Relaxed structures: Cd2HgSeTe2

In Cd2HgSeTe2, one Se atom in 6 (site 1 of 2) was replaced by Cl or Sb. All runs used one cell of 36 atoms, in which the atoms and the lattice relaxed.

Cd2HgSeTe2 (P3m1), relaxed in r2SCAN:
{"group": "P3m1", "cell": {"a": 4.544, "c": 22.242}, "sites": [["Cd", "1a", 0, 0, 0.1665], ["Cd", "1a", 0, 0, 0.5135], ["Cd", "1a", 0, 0, 0.819], ["Cd", "1c", "2/3", "1/3", 0.6663], ["Hg", "1c", "2/3", "1/3", 0.3406], ["Hg", "1c", "2/3", "1/3", 0.9936], ["Se", "1a", 0, 0, 0.6333], ["Se", "1c", "2/3", "1/3", 0.7862], ["Te", "1a", 0, 0, 0.2942], ["Te", "1a", 0, 0, 0.9473], ["Te", "1c", "2/3", "1/3", 0.1211], ["Te", "1c", "2/3", "1/3", 0.4682]]}

Cd2HgSeTe2 (P3m1), relaxed in PBEsol:
{"group": "P3m1", "cell": {"a": 4.499, "c": 22.07}, "sites": [["Cd", "1a", 0, 0, 0.1668], ["Cd", "1a", 0, 0, 0.5138], ["Cd", "1a", 0, 0, 0.8187], ["Cd", "1c", "2/3", "1/3", 0.6662], ["Hg", "1c", "2/3", "1/3", 0.341], ["Hg", "1c", "2/3", "1/3", 0.9937], ["Se", "1a", 0, 0, 0.6332], ["Se", "1c", "2/3", "1/3", 0.7862], ["Te", "1a", 0, 0, 0.2941], ["Te", "1a", 0, 0, 0.9472], ["Te", "1c", "2/3", "1/3", 0.1211], ["Te", "1c", "2/3", "1/3", 0.4679]]}

Cd2HgSeTe2 (P3m1), relaxed in r2SCAN+D3(BJ):
{"group": "P3m1", "cell": {"a": 4.515, "c": 22.12}, "sites": [["Cd", "1a", 0, 0, 0.1665], ["Cd", "1a", 0, 0, 0.5137], ["Cd", "1a", 0, 0, 0.8189], ["Cd", "1c", "2/3", "1/3", 0.6663], ["Hg", "1c", "2/3", "1/3", 0.3408], ["Hg", "1c", "2/3", "1/3", 0.9936], ["Se", "1a", 0, 0, 0.6335], ["Se", "1c", "2/3", "1/3", 0.7862], ["Te", "1a", 0, 0, 0.2941], ["Te", "1a", 0, 0, 0.9471], ["Te", "1c", "2/3", "1/3", 0.1211], ["Te", "1c", "2/3", "1/3", 0.4682]]}

Cl substituting for Se (site 1 of 2) in Cd2HgSeTe2 (P3m1), 1 in 6, relaxed in r2SCAN:
{"group": "P31m", "cell": {"a": 7.962, "c": 22.001}, "sites": [["Cd", "1a", 0, 0, 0.6594], ["Cd", "2b", "1/3", "2/3", 0.6612], ["Cd", "3c", 0, 0.642, 0.8214], ["Cd", "3c", 0, 0.6635, 0.1668], ["Cd", "3c", 0, 0.6692, 0.5128], ["Cl", "1a", 0, 0, 0.7858], ["Hg", "1a", 0, 0, 0.3359], ["Hg", "1a", 0, 0, 0.9963], ["Hg", "2b", "1/3", "2/3", 0.3399], ["Hg", "2b", "1/3", "2/3", 0.9913], ["Se", "2b", "1/3", "2/3", 0.7841], ["Se", "3c", 0, 0.6689, 0.6357], ["Te", "1a", 0, 0, 0.1243], ["Te", "1a", 0, 0, 0.4679], ["Te", "2b", "1/3", "2/3", 0.121], ["Te", "2b", "1/3", "2/3", 0.4707], ["Te", "3c", 0, 0.6647, 0.2961], ["Te", "3c", 0, 0.6702, 0.9486]]}

Cl substituting for Se (site 1 of 2) in Cd2HgSeTe2 (P3m1), 1 in 6, relaxed in PBEsol:
{"group": "P31m", "cell": {"a": 7.883, "c": 21.786}, "sites": [["Cd", "1a", 0, 0, 0.6597], ["Cd", "2b", "1/3", "2/3", 0.6612], ["Cd", "3c", 0, 0.6434, 0.8215], ["Cd", "3c", 0, 0.6637, 0.1668], ["Cd", "3c", 0, 0.6692, 0.5126], ["Cl", "1a", 0, 0, 0.7862], ["Hg", "1a", 0, 0, 0.3363], ["Hg", "1a", 0, 0, 0.9962], ["Hg", "2b", "1/3", "2/3", 0.3399], ["Hg", "2b", "1/3", "2/3", 0.9915], ["Se", "2b", "1/3", "2/3", 0.784], ["Se", "3c", 0, 0.6686, 0.6354], ["Te", "1a", 0, 0, 0.1243], ["Te", "1a", 0, 0, 0.4676], ["Te", "2b", "1/3", "2/3", 0.1211], ["Te", "2b", "1/3", "2/3", 0.4703], ["Te", "3c", 0, 0.6648, 0.296], ["Te", "3c", 0, 0.6701, 0.949]]}

Cl substituting for Se (site 1 of 2) in Cd2HgSeTe2 (P3m1), 1 in 6, relaxed in r2SCAN+D3(BJ):
{"group": "P31m", "cell": {"a": 7.909, "c": 21.869}, "sites": [["Cd", "1a", 0, 0, 0.6593], ["Cd", "2b", "1/3", "2/3", 0.6612], ["Cd", "3c", 0, 0.6451, 0.8206], ["Cd", "3c", 0, 0.6626, 0.1669], ["Cd", "3c", 0, 0.6697, 0.5131], ["Cl", "1a", 0, 0, 0.786], ["Hg", "1a", 0, 0, 0.3357], ["Hg", "1a", 0, 0, 0.9974], ["Hg", "2b", "1/3", "2/3", 0.3405], ["Hg", "2b", "1/3", "2/3", 0.9908], ["Se", "2b", "1/3", "2/3", 0.7841], ["Se", "3c", 0, 0.6689, 0.636], ["Te", "1a", 0, 0, 0.1251], ["Te", "1a", 0, 0, 0.4676], ["Te", "2b", "1/3", "2/3", 0.1206], ["Te", "2b", "1/3", "2/3", 0.471], ["Te", "3c", 0, 0.6642, 0.2961], ["Te", "3c", 0, 0.6712, 0.9481]]}

Sb substituting for Se (site 1 of 2) in Cd2HgSeTe2 (P3m1), 1 in 6, relaxed in r2SCAN:
{"group": "P31m", "cell": {"a": 7.875, "c": 22.419}, "sites": [["Cd", "1a", 0, 0, 0.6657], ["Cd", "2b", "1/3", "2/3", 0.6665], ["Cd", "3c", 0, 0.6587, 0.8185], ["Cd", "3c", 0, 0.6617, 0.513], ["Cd", "3c", 0, 0.675, 0.1669], ["Hg", "1a", 0, 0, 0.3453], ["Hg", "1a", 0, 0, 0.9844], ["Hg", "2b", "1/3", "2/3", 0.3391], ["Hg", "2b", "1/3", "2/3", 0.9993], ["Sb", "1a", 0, 0, 0.7887], ["Se", "2b", "1/3", "2/3", 0.7859], ["Se", "3c", 0, 0.6625, 0.6304], ["Te", "1a", 0, 0, 0.1165], ["Te", "1a", 0, 0, 0.4698], ["Te", "2b", "1/3", "2/3", 0.1254], ["Te", "2b", "1/3", "2/3", 0.465], ["Te", "3c", 0, 0.6577, 0.9495], ["Te", "3c", 0, 0.6705, 0.294]]}

Sb substituting for Se (site 1 of 2) in Cd2HgSeTe2 (P3m1), 1 in 6, relaxed in PBEsol:
{"group": "P31m", "cell": {"a": 7.794, "c": 22.214}, "sites": [["Cd", "1a", 0, 0, 0.666], ["Cd", "2b", "1/3", "2/3", 0.6664], ["Cd", "3c", 0, 0.6579, 0.819], ["Cd", "3c", 0, 0.6615, 0.513], ["Cd", "3c", 0, 0.6748, 0.1669], ["Hg", "1a", 0, 0, 0.3452], ["Hg", "1a", 0, 0, 0.9851], ["Hg", "2b", "1/3", "2/3", 0.3389], ["Hg", "2b", "1/3", "2/3", 0.9991], ["Sb", "1a", 0, 0, 0.7891], ["Se", "2b", "1/3", "2/3", 0.786], ["Se", "3c", 0, 0.6629, 0.6304], ["Te", "1a", 0, 0, 0.1162], ["Te", "1a", 0, 0, 0.4697], ["Te", "2b", "1/3", "2/3", 0.1253], ["Te", "2b", "1/3", "2/3", 0.4647], ["Te", "3c", 0, 0.6578, 0.9494], ["Te", "3c", 0, 0.6708, 0.2938]]}

Sb substituting for Se (site 1 of 2) in Cd2HgSeTe2 (P3m1), 1 in 6, relaxed in r2SCAN+D3(BJ):
{"group": "P31m", "cell": {"a": 7.823, "c": 22.296}, "sites": [["Cd", "1a", 0, 0, 0.6657], ["Cd", "2b", "1/3", "2/3", 0.6666], ["Cd", "3c", 0, 0.658, 0.8186], ["Cd", "3c", 0, 0.6608, 0.5132], ["Cd", "3c", 0, 0.6768, 0.1669], ["Hg", "1a", 0, 0, 0.3463], ["Hg", "1a", 0, 0, 0.9828], ["Hg", "2b", "1/3", "2/3", 0.0001], ["Hg", "2b", "1/3", "2/3", 0.3387], ["Sb", "1a", 0, 0, 0.7891], ["Se", "2b", "1/3", "2/3", 0.7859], ["Se", "3c", 0, 0.6626, 0.6307], ["Te", "1a", 0, 0, 0.1149], ["Te", "1a", 0, 0, 0.4706], ["Te", "2b", "1/3", "2/3", 0.1258], ["Te", "2b", "1/3", "2/3", 0.4647], ["Te", "3c", 0, 0.6563, 0.9491], ["Te", "3c", 0, 0.6716, 0.2938]]}
